Relaxed structures: SnSiO4

In SnSiO4, every Si atom was replaced by C or Ge. Each began in the structure of SnSiO4, and the atoms and the lattice relaxed within its symmetry.

SnCO4 (R-3m), unstable to distortion according to a learned potential, relaxed in PBEsol (VASP):
{"group": "R-3m", "cell": {"a": 5.351, "c": 26.177}, "sites": [["C", "6c", 0, 0, 0.0524], ["O", "3a", 0, 0, 0], ["O", "3b", 0, 0, 0.5], ["O", "18h", 0.0537, 0.5269, 0.7366], ["Sn", "6c", 0, 0, 0.4271]]}

SnGeO4 (R-3m), unstable to distortion according to a learned potential, relaxed in r2SCAN (VASP):
{"group": "R-3m", "cell": {"a": 5.929, "c": 29.032}, "sites": [["Ge", "6c", 0, 0, 0.0593], ["O", "3a", 0, 0, 0], ["O", "3b", 0, 0, 0.5], ["O", "18h", 0.0171, 0.5085, 0.7456], ["Sn", "6c", 0, 0, 0.4342]]}

SnGeO4 (R-3m), unstable to distortion according to a learned potential, relaxed in PBEsol (VASP):
{"group": "R-3m", "cell": {"a": 5.934, "c": 29.056}, "sites": [["Ge", "6c", 0, 0, 0.0593], ["O", "3a", 0, 0, 0], ["O", "3b", 0, 0, 0.5], ["O", "18h", 0.0169, 0.5084, 0.7456], ["Sn", "6c", 0, 0, 0.4342]]}

SnGeO4 (R-3m), held on the lattice of SnSiO4, relaxed in r2SCAN (VASP):
{"group": "R-3m", "cell": {"a": 5.741, "c": 28.094}, "sites": [["Ge", "6c", 0, 0, 0.0594], ["O", "3a", 0, 0, 0], ["O", "3b", 0, 0, 0.5], ["O", "18h", 0.0168, 0.5084, 0.7458], ["Sn", "6c", 0, 0, 0.4343]]}

SnGeO4 (R-3m), held on the lattice of SnSiO4, relaxed in PBEsol (VASP):
{"group": "R-3m", "cell": {"a": 5.753, "c": 28.162}, "sites": [["Ge", "6c", 0, 0, 0.0594], ["O", "3a", 0, 0, 0], ["O", "3b", 0, 0, 0.5], ["O", "18h", 0.0165, 0.5083, 0.7457], ["Sn", "6c", 0, 0, 0.4343]]}
